Relaxed structures: RuInF6

In RuInF6, every Ru atom was replaced by Ti, Mn, Fe or Ir. Each began in the structure of RuInF6, and the atoms and the lattice relaxed within its symmetry.

RuInF6 (R-3m), spin-polarized, not the ground state, relaxed in optPBE-vdW (VASP):
{"group": "R-3m", "cell": {"a": 7.617, "c": 7.522}, "sites": [["F", "18h", 0.1015, 0.5507, 0.3177], ["In", "3a", 0, 0, 0], ["Ru", "3b", 0, 0, 0.5]]}

RuInF6 (R-3m), spin-polarized, not the ground state, relaxed in HSE06 (our DFT code):
{"group": "R-3m", "cell": {"a": 7.795, "c": 7.927}, "sites": [["F", "18h", 0.1109, 0.5554, 0.3044], ["In", "3a", 0, 0, 0], ["Ru", "3b", 0, 0, 0.5]]}

RuInF6 (R-3m), spin-polarized, not the ground state, relaxed in HISS (our DFT code):
{"group": "R-3m", "cell": {"a": 7.751, "c": 7.926}, "sites": [["F", "18h", 0.1107, 0.5553, 0.3035], ["In", "3a", 0, 0, 0], ["Ru", "3b", 0, 0, 0.5]]}

RuInF6 (R-3m), spin-polarized, not the ground state, relaxed in LDA (SIESTA) (doubtful):
{"group": "R-3m", "cell": {"a": 6.932, "c": 6.843}, "sites": [["F", "18h", 0.0912, 0.5456, 0.3462], ["In", "3a", 0, 0, 0], ["Ru", "3b", 0, 0, 0.5]]}

TiInF6 (R-3m), spin-polarized, unstable to distortion according to a learned potential, relaxed in optPBE-vdW (VASP):
{"group": "R-3m", "cell": {"a": 7.113, "c": 7.057}, "sites": [["F", "18h", 0.0887, 0.5443, 0.3293], ["In", "3a", 0, 0, 0], ["Ti", "3b", 0, 0, 0.5]]}

TiInF6 (R-3m), spin-polarized, unstable to distortion according to a learned potential, relaxed in r2SCAN (our DFT code):
{"group": "R-3m", "cell": {"a": 6.993, "c": 6.985}, "sites": [["F", "18h", 0.0875, 0.5438, 0.3285], ["In", "3a", 0, 0, 0], ["Ti", "3b", 0, 0, 0.5]]}

TiInF6 (R-3m), spin-polarized, unstable to distortion according to a learned potential, relaxed in HSE06 (our DFT code):
{"group": "R-3m", "cell": {"a": 7.035, "c": 7.114}, "sites": [["F", "18h", 0.0895, 0.5447, 0.3245], ["In", "3a", 0, 0, 0], ["Ti", "3b", 0, 0, 0.5]]}

TiInF6 (R-3m), spin-polarized, unstable to distortion according to a learned potential, relaxed in HISS (our DFT code):
{"group": "R-3m", "cell": {"a": 6.993, "c": 7.103}, "sites": [["F", "18h", 0.0888, 0.5444, 0.3241], ["In", "3a", 0, 0, 0], ["Ti", "3b", 0, 0, 0.5]]}

MnInF6 (R-3m), spin-polarized, unstable to distortion according to a learned potential, relaxed in optPBE-vdW (VASP):
{"group": "R-3m", "cell": {"a": 7.127, "c": 6.687}, "sites": [["F", "18h", 0.0994, 0.5497, 0.3358], ["In", "3a", 0, 0, 0], ["Mn", "3b", 0, 0, 0.5]]}

MnInF6 (R-3m), spin-polarized, unstable to distortion according to a learned potential, relaxed in r2SCAN (our DFT code):
{"group": "R-3m", "cell": {"a": 7.003, "c": 6.603}, "sites": [["F", "18h", 0.0984, 0.5492, 0.3348], ["In", "3a", 0, 0, 0], ["Mn", "3b", 0, 0, 0.5]]}

MnInF6 (R-3m), spin-polarized, unstable to distortion according to a learned potential, relaxed in HSE06 (our DFT code):
{"group": "R-3m", "cell": {"a": 7.176, "c": 6.603}, "sites": [["F", "18h", 0.1048, 0.5524, 0.3335], ["In", "3a", 0, 0, 0], ["Mn", "3b", 0, 0, 0.5]]}

MnInF6 (R-3m), spin-polarized, unstable to distortion according to a learned potential, relaxed in HISS (our DFT code):
{"group": "R-3m", "cell": {"a": 7.06, "c": 6.659}, "sites": [["F", "18h", 0.1016, 0.5508, 0.3306], ["In", "3a", 0, 0, 0], ["Mn", "3b", 0, 0, 0.5]]}

FeInF6 (R-3m), spin-polarized, not the ground state, unstable to distortion according to a learned potential, relaxed in optPBE-vdW (VASP):
{"group": "R-3m", "cell": {"a": 6.706, "c": 7.12}, "sites": [["F", "18h", 0.0744, 0.5372, 0.3376], ["Fe", "3b", 0, 0, 0.5], ["In", "3a", 0, 0, 0]]}

FeInF6 (R-3m), spin-polarized, not the ground state, unstable to distortion according to a learned potential, relaxed in r2SCAN (our DFT code):
{"group": "R-3m", "cell": {"a": 6.582, "c": 7.008}, "sites": [["F", "18h", 0.0736, 0.5368, 0.3389], ["Fe", "3b", 0, 0, 0.5], ["In", "3a", 0, 0, 0]]}

FeInF6 (R-3m), spin-polarized, not the ground state, unstable to distortion according to a learned potential, relaxed in HSE06 (our DFT code):
{"group": "R-3m", "cell": {"a": 6.58, "c": 7.094}, "sites": [["F", "18h", 0.0724, 0.5362, 0.3366], ["Fe", "3b", 0, 0, 0.5], ["In", "3a", 0, 0, 0]]}

FeInF6 (R-3m), spin-polarized, not the ground state, unstable to distortion according to a learned potential, relaxed in HISS (our DFT code):
{"group": "R-3m", "cell": {"a": 6.54, "c": 7.051}, "sites": [["F", "18h", 0.072, 0.536, 0.3372], ["Fe", "3b", 0, 0, 0.5], ["In", "3a", 0, 0, 0]]}

IrInF6 (R-3m), unstable to distortion according to a learned potential, relaxed in optPBE-vdW (VASP) (doubtful: it relaxed to a cell whose proportions differ from the given one's by over 8%):
{"group": "R-3m", "cell": {"a": 8.872, "c": 6.088}, "sites": [["F", "18h", 0.0947, 0.1895, 0.7336], ["In", "3a", 0, 0, 0], ["Ir", "3b", 0, 0, 0.5]]}

IrInF6 (R-3m), unstable to distortion according to a learned potential, relaxed in r2SCAN (our DFT code):
{"group": "R-3m", "cell": {"a": 9.214, "c": 5.927}, "sites": [["F", "18h", 0.0904, 0.1808, 0.7373], ["In", "3a", 0, 0, 0], ["Ir", "3b", 0, 0, 0.5]]}

IrInF6 (R-3m), unstable to distortion according to a learned potential, relaxed in HSE06 (our DFT code):
{"group": "R-3m", "cell": {"a": 9.757, "c": 5.888}, "sites": [["F", "18h", 0.0853, 0.1706, 0.7377], ["In", "3a", 0, 0, 0], ["Ir", "3b", 0, 0, 0.5]]}

IrInF6 (R-3m), unstable to distortion according to a learned potential, relaxed in HISS (our DFT code):
{"group": "R-3m", "cell": {"a": 9.817, "c": 5.866}, "sites": [["F", "18h", 0.0844, 0.1688, 0.7387], ["In", "3a", 0, 0, 0], ["Ir", "3b", 0, 0, 0.5]]}
